Relaxed structures: Au4InGa2

The outermost plane of Ga on both faces of a (10-11) film of Au4InGa2 was replaced by Al, Si or Sn. The film has 21 atoms in its cell. They relaxed, at the in-plane lattice that an earlier step gave it.

A (10-11) film of Au4InGa2, about 11 Å thick (on the ordered crystal's own axes), relaxed in PBEsol:
21
Lattice="9.3246 0 0 -0.963 4.127 0 0 0 23.089" pbc="T T F"
Ga 5.312 3.415 6.947
Au 2.91 2.855 7.592
Au 1.765 0.412 7.688
Au 6.755 1.576 7.771
Ga 4.301 1.004 8.546
In 0.022 2.181 8.659
Au 7.261 3.87 9.378
Ga 6.545 1.527 10.452
Au 1.963 2.634 10.579
Au 4.131 0.964 11.067
In 0.963 0.225 11.544
Au 6.156 3.612 12.022
Au 8.325 1.942 12.51
Ga 3.743 3.049 12.637
Au 3.027 0.706 13.711
In 0.941 2.395 14.43
Ga 5.987 3.573 14.543
Au 3.533 3 15.318
Au 0.161 0.038 15.401
Au 7.378 1.722 15.497
Ga 4.975 1.161 16.142

A (10-11) film of Au4InGa2, about 11 Å thick (on the ordered crystal's own axes), relaxed in r2SCAN:
21
Lattice="9.3246 0 0 -0.963 4.127 0 0 0 23.089" pbc="T T F"
Ga 5.373 3.43 6.812
Au 1.769 0.413 7.391
Au 2.953 2.865 7.433
Au 6.781 1.582 7.752
Ga 4.311 1.006 8.453
In 0.081 2.195 8.535
Au 7.303 3.88 9.423
Ga 6.577 1.535 10.464
Au 1.937 2.628 10.519
Au 4.149 0.968 10.984
In 0.963 0.225 11.544
Au 6.138 3.608 12.105
Au 8.351 1.949 12.57
Ga 3.71 3.042 12.625
Au 2.985 0.696 13.666
In 0.881 2.382 14.554
Ga 5.976 3.57 14.636
Au 3.507 2.994 15.337
Au 0.157 0.037 15.698
Au 7.335 1.712 15.656
Ga 4.915 1.147 16.277

A (10-11) film of Au4InGa2, about 11 Å thick (on the ordered crystal's own axes), with Al for the outermost Ga, relaxed in PBEsol:
21
Lattice="9.3246 0 0 -0.963 4.127 0 0 0 22.1985" pbc="T T F"
Al 5.219 3.394 6.816
Au 1.669 0.389 7.094
Au 2.819 2.834 7.122
Au 6.723 1.569 7.383
Ga 4.202 0.98 8.08
In 0.016 2.18 8.194
Au 7.254 3.868 8.932
Ga 6.567 1.532 10.059
Au 1.954 2.632 10.104
Au 4.134 0.965 10.594
In 0.963 0.225 11.099
Au 6.153 3.612 11.604
Au 8.333 1.945 12.095
Ga 3.721 3.044 12.14
Au 3.034 0.708 13.267
In 0.947 2.397 14.004
Ga 6.086 3.596 14.119
Au 3.565 3.008 14.816
Au 0.257 0.06 15.104
Au 7.469 1.743 15.076
Al 5.069 1.183 15.383

A (10-11) film of Au4InGa2, about 11 Å thick (on the ordered crystal's own axes), with Al for the outermost Ga, relaxed in r2SCAN:
21
Lattice="9.3246 0 0 -0.963 4.127 0 0 0 22.1985" pbc="T T F"
Au 1.66 0.387 6.827
Al 5.253 3.402 6.793
Au 2.837 2.838 6.935
Au 6.722 1.569 7.429
Ga 4.18 0.975 7.955
In 0.042 2.186 8.047
Au 7.288 3.877 8.995
Au 1.918 2.623 10.009
Ga 6.614 1.543 10.132
Au 4.147 0.968 10.473
In 0.963 0.225 11.099
Au 6.141 3.609 11.726
Ga 3.674 3.033 12.066
Au 8.369 1.953 12.189
Au 2.999 0.7 13.203
In 0.921 2.391 14.152
Ga 6.108 3.601 14.244
Au 3.565 3.008 14.769
Au 7.45 1.738 15.263
Au 0.266 0.062 15.372
Al 5.034 1.175 15.406

A (10-11) film of Au4InGa2, about 11 Å thick (on the ordered crystal's own axes), with Si for the outermost Ga, relaxed in PBEsol:
21
Lattice="9.3246 0 0 -0.963 4.127 0 0 0 22.1985" pbc="T T F"
Si 5.31 3.415 6.625
Au 6.828 1.593 7.13
Au 3.03 2.883 7.396
In 0.154 2.212 7.453
Ga 4.522 1.055 8.246
Au 1.952 0.456 8.476
Au 7.403 3.903 8.769
Ga 6.757 1.577 9.813
Au 2.105 2.667 10.263
Au 4.406 1.028 10.799
In 0.963 0.225 11.099
Au 5.881 3.548 11.399
Au 8.183 1.909 11.935
Ga 3.53 3 12.385
Au 2.884 0.673 13.429
Au 8.335 4.121 13.722
Ga 5.766 3.521 13.953
In 0.809 2.365 14.746
Au 7.257 1.693 14.802
Au 3.46 2.983 15.069
Si 4.978 1.162 15.574

A (10-11) film of Au4InGa2, about 11 Å thick (on the ordered crystal's own axes), with Si for the outermost Ga, relaxed in r2SCAN:
21
Lattice="9.3246 0 0 -0.963 4.127 0 0 0 22.1985" pbc="T T F"
Si 5.295 3.411 6.52
Au 6.804 1.588 7.094
In 0.145 2.21 7.295
Au 3.018 2.88 7.291
Ga 4.497 1.049 8.193
Au 1.914 0.447 8.425
Au 7.402 3.903 8.759
Ga 6.775 1.581 9.804
Au 2.088 2.663 10.252
Au 4.422 1.032 10.751
In 0.963 0.225 11.099
Au 5.866 3.545 11.447
Au 8.2 1.913 11.946
Ga 3.512 2.995 12.395
Au 2.886 0.673 13.439
Au 0.012 0.003 13.773
Ga 5.791 3.527 14.005
Au 7.27 1.696 14.907
In 0.818 2.367 14.904
Au 3.483 2.989 15.105
Si 4.992 1.165 15.678

A (10-11) film of Au4InGa2, about 11 Å thick (on the ordered crystal's own axes), with Sn for the outermost Ga, relaxed in PBEsol:
21
Lattice="9.3246 0 0 -0.963 4.127 0 0 0 22.1985" pbc="T T F"
Sn 5.2 3.389 6.052
Au 1.659 0.387 7.1
Au 2.8 2.829 7.162
Au 6.674 1.557 7.397
Ga 4.239 0.989 8.079
In -0.032 2.168 8.17
Au 7.195 3.855 8.947
Ga 6.504 1.518 10.074
Au 1.919 2.624 10.064
Au 4.067 0.949 10.593
In 0.963 0.225 11.099
Au 6.221 3.627 11.606
Au 8.369 1.953 12.134
Ga 3.784 3.059 12.124
Au 3.093 0.722 13.251
In 0.995 2.408 14.028
Ga 6.049 3.587 14.119
Au 3.614 3.019 14.802
Au 7.488 1.747 15.036
Au 0.267 0.062 15.099
Sn 5.088 1.187 16.146

A (10-11) film of Au4InGa2, about 11 Å thick (on the ordered crystal's own axes), with Sn for the outermost Ga, relaxed in r2SCAN:
21
Lattice="9.3246 0 0 -0.963 4.127 0 0 0 22.1985" pbc="T T F"
Sn 5.257 3.402 5.992
Au 1.652 0.385 6.801
Au 2.815 2.833 7.029
Au 6.715 1.567 7.389
Ga 4.257 0.993 7.989
In 0.032 2.183 8.039
Au 7.246 3.867 8.996
Au 1.904 2.62 9.997
Ga 6.56 1.531 10.093
Au 4.107 0.958 10.513
In 0.963 0.225 11.099
Au 6.181 3.618 11.685
Ga 3.728 3.046 12.106
Au 8.384 1.956 12.201
Au 3.042 0.71 13.202
In 0.931 2.393 14.159
Ga 6.031 3.583 14.21
Au 3.572 3.009 14.809
Au 7.472 1.744 15.169
Au 0.274 0.064 15.397
Sn 5.031 1.174 16.207
